Relaxed structures: SrPdTe

One point defect at a time was put into SrPdTe: Pd vacancy; Pd-on-Te antisite. The perfect cell has 24 atoms. Its lattice was held, and the atoms relaxed.

SrPdTe (P63/mmc), relaxed in r2SCAN:
{"group": "P6_3/mmc", "cell": {"a": 4.648, "c": 8.528}, "sites": [["Pd", "2d", "1/3", "2/3", 0.75], ["Sr", "2a", 0, 0, 0], ["Te", "2c", "1/3", "2/3", 0.25]]}

SrPdTe (P63/mmc), relaxed in PBEsol:
{"group": "P6_3/mmc", "cell": {"a": 4.595, "c": 8.407}, "sites": [["Pd", "2d", "1/3", "2/3", 0.75], ["Sr", "2a", 0, 0, 0], ["Te", "2c", "1/3", "2/3", 0.25]]}

A neutral Pd vacancy in SrPdTe (P63/mmc), 24-atom cell, relaxed in r2SCAN:
{"group": "P-6m2", "cell": {"a": 9.295, "c": 8.528}, "sites": [["Pd", "1e", "2/3", "1/3", 0], ["Pd", "3j", 0.1663, 0.3327, 0], ["Pd", "3k", 0.0009, 0.5005, 0.5], ["Sr", "2h", "1/3", "2/3", 0.2555], ["Sr", "6n", 0.3356, 0.1678, 0.2495], ["Te", "1a", 0, 0, 0], ["Te", "1f", "2/3", "1/3", 0.5], ["Te", "3j", 0.0009, 0.5005, 0], ["Te", "3k", 0.1627, 0.3254, 0.5]]}

A neutral Pd vacancy in SrPdTe (P63/mmc), 24-atom cell, relaxed in PBEsol:
{"group": "P-6m2", "cell": {"a": 9.19, "c": 8.407}, "sites": [["Pd", "1e", "2/3", "1/3", 0], ["Pd", "3j", 0.1664, 0.3327, 0], ["Pd", "3k", 0.0015, 0.5007, 0.5], ["Sr", "2h", "1/3", "2/3", 0.2557], ["Sr", "6n", 0.3356, 0.1678, 0.2495], ["Te", "1a", 0, 0, 0], ["Te", "1f", "2/3", "1/3", 0.5], ["Te", "3j", 0.001, 0.5005, 0], ["Te", "3k", 0.1623, 0.3245, 0.5]]}

A neutral Pd-on-Te antisite in SrPdTe (P63/mmc), 24-atom cell, relaxed in r2SCAN:
{"group": "P-6m2", "cell": {"a": 9.295, "c": 8.528}, "sites": [["Pd", "1a", 0, 0, 0], ["Pd", "1b", 0, 0, 0.5], ["Pd", "1e", "2/3", "1/3", 0], ["Pd", "3j", 0.1658, 0.3316, 0], ["Pd", "3k", 0.0003, 0.5002, 0.5], ["Sr", "2h", "1/3", "2/3", 0.2513], ["Sr", "6n", 0.3262, 0.1631, 0.2475], ["Te", "1f", "2/3", "1/3", 0.5], ["Te", "3j", 0.5005, 0.001, 0], ["Te", "3k", 0.1669, 0.3339, 0.5]]}

A neutral Pd-on-Te antisite in SrPdTe (P63/mmc), 24-atom cell, relaxed in PBEsol:
{"group": "P-6m2", "cell": {"a": 9.19, "c": 8.407}, "sites": [["Pd", "1c", "1/3", "2/3", 0], ["Pd", "1e", "2/3", "1/3", 0], ["Pd", "1f", "2/3", "1/3", 0.5], ["Pd", "3j", 0.3338, 0.1669, 0], ["Pd", "3k", 0.1666, 0.3333, 0.5], ["Sr", "2g", 0, 0, 0.2514], ["Sr", "6n", 0.5038, 0.0076, 0.2477], ["Te", "1d", "1/3", "2/3", 0.5], ["Te", "3j", 0.1673, 0.3346, 0], ["Te", "3k", 0.3326, 0.1663, 0.5]]}
